Ru2Co5Ni (I4/mmm)

Ru2Co5Ni was built from Fe2Co5Ni (I4/mmm) by replacing Fe by Ru.

Method
Structure relaxed by PBEsol in the program VASP. Also run on that structure: r2SCAN (our DFT code). Relaxed separately: the machine-learned potential PET-OMat-S.

Computing times, on virtual CPUs of a shared AMD EPYC server
Method | k-points | One run
PBEsol (VASP) | 11×11×11 | not given
r2SCAN (our DFT code) | 11×11×11 | 2 min on 4 CPUs
HSE06 (our DFT code) | 9×9×9 | 1.8 min on 16 CPUs
PET-OMat-S | n/a | under 1 s on 1 CPU
PBEsol+DMFT (w2dynamics) | 12×12×12 | not given
One run is the wall time to compute the 8-atom cell from scratch, at fixed geometry with those k-points, plus any analysis of its bands, orbitals and charges, which differs between methods. DMFT's k-points and times are for primitive cells, which can have fewer atoms, and one run covers its bands and all the iterations of its loop.

The anisotropy is the energy with the spins across an axis, as a mean over such directions, less that with them along it. Here that axis is the crystal's main axis of symmetry. It is the spin-orbit part alone, with no dipolar or shape energy, for a perfectly ordered crystal at 0 K, from the magnetic force theorem on a finer k-mesh than the one listed (in the first method, 18×18×18). In tests on 17 metals, PBEsol gave the measured sign for 16, but came within a factor of two for only 10. Bulk Ru2Co5Ni was computed with parallel spins. At its relaxed geometry under PBEsol, the lower of two antiparallel starts ends about 20 meV per magnetic atom higher, and no other order was tried.

Structure
{"space_group": "I4/mmm (No. 139)", "abc_angstrom": [4.997, 4.997, 7.031], "angles": [90, 90, 90], "sites": [["Ru", "4c", 0, 0.5, 0], ["Co", "2a", 0, 0, 0], ["Co", "8f", 0.25, 0.25, 0.25], ["Ni", "2b", 0, 0, 0.5]]}

Properties
Formation energy (eV/atom): PBEsol gives 0.149, PET-OMat-S gives 0.161
Spin moment per atom (μB): PBEsol gives 0.74, r2SCAN gives 1.55
Volume per atom (Å³): PBEsol gives 10.97, PET-OMat-S gives 11.64
Magnetocrystalline anisotropy (positive for an easy axis), in meV/atom: PBEsol gives −0.017

It has no band gap in PBEsol, and the states at the Fermi level are mainly Co d and Ru d. Dynamical mean-field theory (PBEsol+DMFT in w2dynamics; U = 7.3 eV and J = 0.88 eV on Co d; U = 8.5 eV and J = 0.93 eV on Ni d; U = 4.7 eV and J = 0.62 eV on Ru d) describes the paramagnet at 600 K. Such results depend on U and J. The paramagnet is a Fermi liquid. It has a mass enhancement of 1.7 and no large unscreened d moment.

Stability
At 0 K, PBEsol in our DFT code finds no imaginary vibration at the zone centre. In PBEsol it is unstable against its elements.